Relaxed structures: LaFeAl2O6

In LaFeAl2O6, every Fe atom was replaced by Ti or Lu. Each began in the structure of LaFeAl2O6, and the atoms and the lattice relaxed within its symmetry.

LaLuAl2O6 (P4/mmm), held on the lattice of LaFeAl2O6, relaxed in PBE (VASP):
{"group": "P4/mmm", "cell": {"a": 3.742, "c": 7.438}, "sites": [["Al", "2g", 0, 0, 0.2565], ["La", "1c", 0.5, 0.5, 0], ["Lu", "1d", 0.5, 0.5, 0.5], ["O", "1a", 0, 0, 0], ["O", "1b", 0, 0, 0.5], ["O", "4i", 0, 0.5, 0.2598]]}
